Tetragonal Mg3PtCu2 from first principles

This crystal was modelled from Mg3PtAu2 (P4/mmm) by replacing Au by Cu.

r2SCAN: meta-GGA DFT, gave the structure
HSE06: hybrid DFT, relaxed for itself

Computing times, on virtual CPUs of a shared Intel Xeon server
Method | k-points | One run
r2SCAN | 11×11×4 | 58 s on 1 CPU
r2SCAN+SOC | 11×11×4 | 2.7 min on 2 CPUs
HISS | 9×9×3 | 97 s on 2 CPUs
HSE06 | 9×9×3 | 83 s on 2 CPUs
One run is the wall time to compute the 6-atom cell from scratch, at fixed geometry with those k-points, plus any analysis of its bands, orbitals and charges, which differs between methods.

The plasma energy is the unscreened one, from the bands' slopes on the Fermi surface, which was sampled on a fine grid of its own, and not on the k-mesh. It is not the plasmon's energy, which is shifted by transitions between bands. Among metals that have been measured, Drude fits to optical data mostly come within 10% of such values for simple and noble metals. They are up to about 40% lower for transition metals and their compounds, and lower still for strongly correlated ones. The mean over directions is a root mean square. Spin-orbit coupling can matter with Pt: in tests on metals with 5d elements, it lowered the plasma energy by 5% typically and 17% at most. The product ρλ of resistivity and mean free path follows from the Fermi surface alone, which was sampled on a fine grid of its own, and not on the k-mesh. It assumes one mean free path λ for all electrons, and gives neither ρ nor λ by itself. The smaller it is, the less resistivity a thin film's or wire's surfaces add. As a guide to real films it is rough: among metals that have been measured, fits to resistivity against thickness match it for some, and are larger for most, at times tenfold. The mean over directions is a harmonic one. Spin-orbit coupling can matter with Pt: in tests on W and Pt, it raised ρλ by 10 to 25%. HSE06 tends to make a metal's bands too wide and its moments too large, so a GGA is often nearer to measurement.

The crystal is tetragonal (P4/mmm). Its primitive cell in extended XYZ format, in Å:
6
Lattice="3.1201 0 0 0 3.1201 0 0 0 9.4252" pbc="T T T"
Mg 0 0 0
Mg 0 0 3.136
Mg 0 0 6.289
Pt 1.56 1.56 4.713
Cu 1.56 1.56 1.552
Cu 1.56 1.56 7.873

At 0 K, PBEsol in a DFT program finds it unstable against strain.

Method | Formation energy (eV/atom) | Volume per atom (Å³) | Drude plasma energy (mean over directions), in eV | Resistivity times mean free path, ρλ (mean over directions), in 10⁻¹⁶ Ω m²
r2SCAN | −0.343 | 15.29 | 7.58 | 9.0
HSE06 | −0.390 | 15.70 | n/a | n/a

It has no band gap in r2SCAN. It has none in HISS or HSE06 either.